Relaxed structures: SiSn

Biaxial strain was applied to SiSn in the (010) plane. Positive strain is tensile. Indices refer to the conventional cell of the ordered crystal (Cm). On the cubic axes of the simpler crystal in which Si and Sn aren't told apart, (010) is of the type {110}. The atoms and the rest of the lattice relaxed, so that the only stress is the imposed one.

SiSn (Cm), relaxed in PBEsol (GPAW):
{"group": "Cm", "cell": {"a": 14.111, "b": 4.209, "c": 7.319, "beta": 99.84}, "sites": [["Si", "2a", 0.1213, 0, 0.3735], ["Si", "2a", 0.3253, 0.5, 0.9413], ["Si", "2a", 0.3705, 0.5, 0.6388], ["Si", "2a", 0.371, 0, 0.1103], ["Sn", "2a", 0.056, 0, 0.6752], ["Sn", "2a", 0.0574, 0.5, 0.1938], ["Sn", "2a", 0.1399, 0.5, 0.8798], ["Sn", "2a", 0.3085, 0, 0.4374]]}

SiSn (Cm), -2% biaxial strain in the (010) plane, relaxed in PBEsol (GPAW):
{"group": "Cm", "cell": {"a": 13.829, "b": 4.27, "c": 7.173, "beta": 99.84}, "sites": [["Si", "2a", 0.1207, 0, 0.3706], ["Si", "2a", 0.3264, 0.5, 0.944], ["Si", "2a", 0.3694, 0.5, 0.6371], ["Si", "2a", 0.3702, 0, 0.1084], ["Sn", "2a", 0.0566, 0, 0.6778], ["Sn", "2a", 0.0578, 0.5, 0.1962], ["Sn", "2a", 0.1397, 0.5, 0.8771], ["Sn", "2a", 0.3092, 0, 0.4389]]}

SiSn (Cm), -1% biaxial strain in the (010) plane, relaxed in PBEsol (GPAW):
{"group": "Cm", "cell": {"a": 13.97, "b": 4.237, "c": 7.246, "beta": 99.84}, "sites": [["Si", "2a", 0.121, 0, 0.3721], ["Si", "2a", 0.3258, 0.5, 0.9425], ["Si", "2a", 0.37, 0.5, 0.638], ["Si", "2a", 0.3707, 0, 0.1095], ["Sn", "2a", 0.0563, 0, 0.6764], ["Sn", "2a", 0.0576, 0.5, 0.1948], ["Sn", "2a", 0.1398, 0.5, 0.8785], ["Sn", "2a", 0.3088, 0, 0.4381]]}

SiSn (Cm), +1% biaxial strain in the (010) plane, relaxed in PBEsol (GPAW):
{"group": "Cm", "cell": {"a": 14.252, "b": 4.183, "c": 7.392, "beta": 99.84}, "sites": [["Si", "2a", 0.1216, 0, 0.3747], ["Si", "2a", 0.3249, 0.5, 0.9402], ["Si", "2a", 0.3708, 0.5, 0.6395], ["Si", "2a", 0.3713, 0, 0.1108], ["Sn", "2a", 0.0557, 0, 0.6741], ["Sn", "2a", 0.0573, 0.5, 0.1929], ["Sn", "2a", 0.1401, 0.5, 0.881], ["Sn", "2a", 0.3083, 0, 0.4369]]}

SiSn (Cm), +2% biaxial strain in the (010) plane, relaxed in PBEsol (GPAW):
{"group": "Cm", "cell": {"a": 14.393, "b": 4.156, "c": 7.465, "beta": 99.84}, "sites": [["Si", "2a", 0.1219, 0, 0.3758], ["Si", "2a", 0.3246, 0.5, 0.9393], ["Si", "2a", 0.3711, 0.5, 0.6403], ["Si", "2a", 0.3716, 0, 0.1112], ["Sn", "2a", 0.0553, 0, 0.6729], ["Sn", "2a", 0.057, 0.5, 0.192], ["Sn", "2a", 0.1403, 0.5, 0.8821], ["Sn", "2a", 0.3081, 0, 0.4364]]}

SiSn (Cm), +2% biaxial strain in the (010) plane, other dimensions held, relaxed in PBEsol (GPAW):
{"group": "Cm", "cell": {"a": 14.393, "b": 4.209, "c": 7.465, "beta": 99.84}, "sites": [["Si", "2a", 0.1216, 0, 0.3751], ["Si", "2a", 0.3245, 0.5, 0.9395], ["Si", "2a", 0.371, 0.5, 0.6397], ["Si", "2a", 0.3716, 0, 0.1107], ["Sn", "2a", 0.0558, 0, 0.6739], ["Sn", "2a", 0.0574, 0.5, 0.1929], ["Sn", "2a", 0.1398, 0.5, 0.881], ["Sn", "2a", 0.3082, 0, 0.4371]]}
